Relaxed structures: Pb2ZrTiO6

Biaxial strain was applied to Pb2ZrTiO6 in the (001) plane. Positive strain is tensile. The atoms and the rest of the lattice relaxed, so that the only stress is the imposed one.

Pb2ZrTiO6 (P4mm), -1.2% biaxial strain in the (001) plane, relaxed in r2SCAN (VASP):
{"group": "P4mm", "cell": {"a": 3.966, "c": 8.69}, "sites": [["O", "1b", 0.5, 0.5, 0.0097], ["O", "1b", 0.5, 0.5, 0.4805], ["O", "2c", 0, 0.5, 0.247], ["O", "2c", 0, 0.5, 0.7681], ["Pb", "1a", 0, 0, 0.4204], ["Pb", "1a", 0, 0, 0.95], ["Ti", "1b", 0.5, 0.5, 0.2131], ["Zr", "1b", 0.5, 0.5, 0.7062]]}

Pb2ZrTiO6 (P4mm), +1.2% biaxial strain in the (001) plane, relaxed in r2SCAN (VASP):
{"group": "P4mm", "cell": {"a": 4.062, "c": 8.328}, "sites": [["O", "1b", 0.5, 0.5, 0.0045], ["O", "1b", 0.5, 0.5, 0.4777], ["O", "2c", 0, 0.5, 0.2449], ["O", "2c", 0, 0.5, 0.7649], ["Pb", "1a", 0, 0, 0.4225], ["Pb", "1a", 0, 0, 0.9525], ["Ti", "1b", 0.5, 0.5, 0.2183], ["Zr", "1b", 0.5, 0.5, 0.7148]]}

Pb2ZrTiO6 (P4mm), +2.4% biaxial strain in the (001) plane, relaxed in r2SCAN (VASP):
{"group": "P4mm", "cell": {"a": 4.11, "c": 8.211}, "sites": [["O", "1b", 0.5, 0.5, 0.0032], ["O", "1b", 0.5, 0.5, 0.4774], ["O", "2c", 0, 0.5, 0.2445], ["O", "2c", 0, 0.5, 0.7634], ["Pb", "1a", 0, 0, 0.4223], ["Pb", "1a", 0, 0, 0.9521], ["Ti", "1b", 0.5, 0.5, 0.2205], ["Zr", "1b", 0.5, 0.5, 0.7183]]}

Pb2ZrTiO6 (P4mm), +2.4% biaxial strain in the (001) plane, other dimensions held, relaxed in r2SCAN (VASP):
{"group": "P4mm", "cell": {"a": 4.11, "c": 8.473}, "sites": [["O", "1b", 0.5, 0.5, 0.009], ["O", "1b", 0.5, 0.5, 0.4821], ["O", "2c", 0, 0.5, 0.2468], ["O", "2c", 0, 0.5, 0.7655], ["Pb", "1a", 0, 0, 0.417], ["Pb", "1a", 0, 0, 0.9461], ["Ti", "1b", 0.5, 0.5, 0.2178], ["Zr", "1b", 0.5, 0.5, 0.7134]]}
